Relaxed structures: AuInBi

Films of AuInBi with (11-20) faces were cut to different thicknesses. Each has the bulk's composition, and bare surfaces. The in-plane lattice was held at the bulk's, and all atoms relaxed.

The (11-20) surface of AuInBi (P3m1), 4.7 Å film, relaxed in PBEsol:
18
Lattice="12.2033 0 0 0 8.1146 0 0 0 15.3425" pbc="T T F"
Bi 9.314 4.351 6.306
Bi 5.35 6.674 6.313
Bi 6.875 1.344 6.423
In 11.152 6.958 6.358
In 2.849 3.749 6.514
In 1.059 1.293 6.57
Au 12.183 3.996 6.607
Au 3.968 1.202 6.842
Au 8.267 6.948 6.84
Au 8.267 2.891 8.503
Au 3.968 5.26 8.5
Au 12.183 8.053 8.735
In 1.059 5.35 8.773
In 2.849 7.806 8.829
Bi 6.875 5.402 8.92
Bi 9.314 0.294 9.037
Bi 5.35 2.617 9.03
In 11.152 2.901 8.984

The (11-20) surface of AuInBi (P3m1), 7.0 Å film, relaxed in PBEsol:
27
Lattice="12.2033 0 0 0 8.1146 0 0 0 17.6849" pbc="T T F"
Bi 7.017 1.251 6.44
Bi 9.264 4.043 6.374
In 2.98 4.069 6.441
Bi 5.035 6.766 6.378
In 1.086 1.446 6.616
In 11.161 6.638 6.621
Au 8.289 6.741 6.605
Au 3.893 1.322 6.657
Au 0.085 4.076 6.712
Bi 9.279 0.127 8.842
Bi 5.1 2.75 8.842
Au 8.191 2.774 8.842
In 11.098 2.769 8.842
In 1.183 5.447 8.842
Bi 6.998 5.428 8.842
Au 3.966 5.475 8.842
In 2.933 8.031 8.842
Au 0.072 8.099 8.842
Au 3.893 1.322 11.028
Au 0.085 4.076 10.973
In 1.086 1.446 11.069
In 11.161 6.638 11.064
Au 8.289 6.741 11.08
Bi 7.017 1.251 11.245
In 2.98 4.069 11.244
Bi 9.264 4.043 11.311
Bi 5.035 6.766 11.306

The (11-20) surface of AuInBi (P3m1), 9.4 Å film, relaxed in PBEsol:
36
Lattice="12.2033 0 0 0 8.1146 0 0 0 20.0274" pbc="T T F"
Bi 9.384 3.939 6.304
In 0.824 1.33 6.436
In 11.427 6.813 6.432
In 2.847 4.11 6.493
Bi 4.711 6.895 6.483
Bi 7.095 0.906 6.551
Au 3.56 1.403 6.631
Au 0.061 4.114 6.697
Au 8.669 6.6 6.662
Bi 5.116 2.736 8.683
Au 8.252 2.772 8.705
In 11.259 2.678 8.839
Bi 7.021 5.463 8.766
Bi 9.331 0.085 8.935
In 1.114 5.488 8.858
Au 3.954 5.514 8.949
Au 0.099 0.002 8.953
In 2.904 0.012 8.95
Au 3.954 1.456 11.078
Au 0.099 4.059 11.074
In 2.904 4.069 11.077
Bi 9.331 4.142 11.092
In 1.114 1.43 11.169
In 11.259 6.736 11.188
Bi 7.021 1.406 11.261
Bi 5.116 6.794 11.344
Au 8.252 6.829 11.323
Au 0.061 0.057 13.33
Au 8.669 2.543 13.365
Au 3.56 5.46 13.396
In 2.847 0.053 13.535
Bi 4.711 2.838 13.544
Bi 7.095 4.963 13.476
In 11.427 2.756 13.595
In 0.824 5.387 13.591
Bi 9.384 7.996 13.724
